Relaxed structures: W2SSe3

In a sheet of W2SSe3, every W atom was replaced by Nb, Mo, Sn or Re. Each began in the structure of W2SSe3, and the atoms and the in-plane lattice relaxed within its symmetry.

A sheet of Nb2SSe3, relaxed in PBE (VASP):
6
Lattice="3.4419 0 0 0 5.9685 0 0 0 16.4522" pbc="T T F"
Se 1.721 0.998 6.492
Se 0 3.972 6.587
Nb 0 1.926 8.243
Nb 1.721 5.038 8.249
S 1.721 1.013 9.754
Se 0 3.972 9.908

A sheet of Sn2SSe3, relaxed in PBE (VASP):
6
Lattice="3.8287 0 0 0 6.6231 0 0 0 16.4658" pbc="T T F"
Se 1.914 0.365 6.637
Se 0 3.684 6.628
Sn 0 1.486 8.237
Sn 1.914 4.77 8.24
S 1.914 2.582 9.679
Se 0 5.887 9.853

A sheet of Re2SSe3, unstable to distortion according to a learned potential, relaxed in PBE (VASP):
6
Lattice="3.1319 0 0 0 5.9008 0 0 0 16.3839" pbc="T T F"
Se 1.566 0.991 6.32
Se 0 3.862 6.722
Re 0 1.729 8.212
Re 1.566 5.245 8.204
Se 0 3.875 9.699
S 1.566 1.024 9.874

A sheet of Re2SSe3, held on the lattice of W2SSe3, relaxed in PBE (VASP):
6
Lattice="3.2869 0 0 0 5.6896 0 0 0 16.4195" pbc="T T F"
Se 1.643 0.984 6.344
Se 0 3.731 6.729
Re 0 1.63 8.226
Re 1.643 5.031 8.222
Se 0 3.74 9.727
S 1.643 1.012 9.89
